Crystal record: Tm2Ni7AlAs3 (I-4m2)

The starting structure is that of Eu2Pt7AlP3 (I-4m2), with Eu replaced by Tm, Pt replaced by Ni, and P replaced by As.

Method
VASP relaxed the atoms and the lattice in PBE, with PBE PAW potentials (Al, Ni_pv, As, Tm_3), a 520 eV cutoff, Gaussian smearing of 0.1 eV and 7×7×7 k-points along the computed cell's own vectors. The spins are collinear and spin–orbit coupling is left out, so no moment has an orbital part. An atom's moment is the part within a sphere round it, so the atoms' moments needn't add up to the cell's.

Computing times, on virtual CPUs of a shared server
Method | k-points | Work | Runs | Total CPU time
PBE (VASP) | 7×7×7 | 1 cell of 13 atoms, relaxed | 6 | 7.1 h
A total includes any relaxation, mostly from another method's geometry, and further runs for band edges, spin states, other properties or references, whose cells and meshes can differ.

The 4f electrons of Tm are frozen in the core, as in Tm³⁺, so no computed moment includes theirs. By Hund's rules the free ion has 7 μB, from spin and orbit together, and a crystal's field can lower that. The PBE formation energy is against the pure elements, each relaxed by the same method, and has no fitted corrections. In a test on known compounds, such values lay typically 0.05 eV per atom from measured enthalpies, and over 0.18 in one case of ten. It doesn't show whether the crystal is stable against other compounds.

Structure
The crystal is tetragonal, I-4m2 (No. 119), with a = 3.951 Å, c = 24.581 Å. These and the sites are of the conventional cell, and the computed one has 13 atoms.

Element | Site | Position | Spin moment in PBE, without the 4f electrons of Tm (μB)
Al | 2b | 0, 0, 1/2 | 0.00
Ni | 4f | 0, 1/2, 0.0621 | 0.00
Ni | 4f | 1/2, 0, 0.0615 | 0.00
Ni | 4e | 0, 0, 0.2064 | 0.00
Ni | 2a | 0, 0, 0 | 0.00
As | 4e | 0, 0, 0.1136 | 0.00
As | 2d | 1/2, 0, 1/4 | 0.00
Tm | 4e | 0, 0, 0.3407 | 0.00

Results
Property | Method and value
Net spin moment of the 13-atom cell, without the 4f electrons of Tm | PBE gives 0.00 μB
Formation energy | PBE gives −0.664 eV/atom
Volume | PBE gives 14.76 Å³ per atom

In PBE the state given has no atom with a moment of 0.1 μB or more, and no gap or one of under 0.1 eV. Its spins started with sizes of 1.5 μB on Ni. The crystal was first relaxed from a start with parallel spins, and two other patterns of signs were then tried at that geometry. Both ended with much the same moments as the first. An order that wasn't tried may lie lower. The relaxation kept the symmetry of the atoms and their starting spins. Any distortions of under 0.02 Å were then averaged out.